Relaxed structures: SnSiO4

In SnSiO4 at 3 GPa, every Sn atom was replaced by Ge or Hf. Each began in the structure of SnSiO4, and the atoms and the lattice relaxed at 3 GPa within its symmetry.

SnSiO4 (C2), at 3 GPa, relaxed in LDA (GPAW):
{"group": "C2", "cell": {"a": 4.843, "b": 9.017, "c": 8.183, "beta": 92.93}, "sites": [["O", "2a", 0, 0.6235, 0], ["O", "2b", 0, 0.3802, 0.5], ["O", "4c", 0.0584, 0.3115, 0.1876], ["O", "4c", 0.1376, 0.7012, 0.355], ["O", "4c", 0.1517, 0.9828, 0.2645], ["Si", "4c", 0.162, 0.342, 0.6717], ["Sn", "4c", 0.1639, 0.6607, 0.8004]]}

GeSiO4 (C2), at 3 GPa, relaxed in LDA (GPAW):
{"group": "C2", "cell": {"a": 4.611, "b": 8.717, "c": 7.985, "beta": 91.23}, "sites": [["Ge", "4c", 0.1511, 0.3385, 0.192], ["O", "2a", 0, 0.3887, 0], ["O", "2b", 0, 0.6397, 0.5], ["O", "4c", 0.0953, 0.6914, 0.8236], ["O", "4c", 0.117, 0.2962, 0.6642], ["O", "4c", 0.1744, 0.0029, 0.7311], ["Si", "4c", 0.1511, 0.6569, 0.3218]]}

HfSiO4 (C2), at 3 GPa, relaxed in LDA (GPAW):
{"group": "C2", "cell": {"a": 5.587, "b": 9.212, "c": 6.345, "beta": 94.85}, "sites": [["Hf", "4c", 0.1476, 0.6519, 0.7418], ["O", "2a", 0, 0.6899, 0], ["O", "2b", 0, 0.4405, 0.5], ["O", "4c", 0.0705, 0.2671, 0.1953], ["O", "4c", 0.1914, 0.7145, 0.4153], ["O", "4c", 0.2026, 0.9641, 0.1833], ["Si", "4c", 0.1477, 0.3372, 0.6931]]}
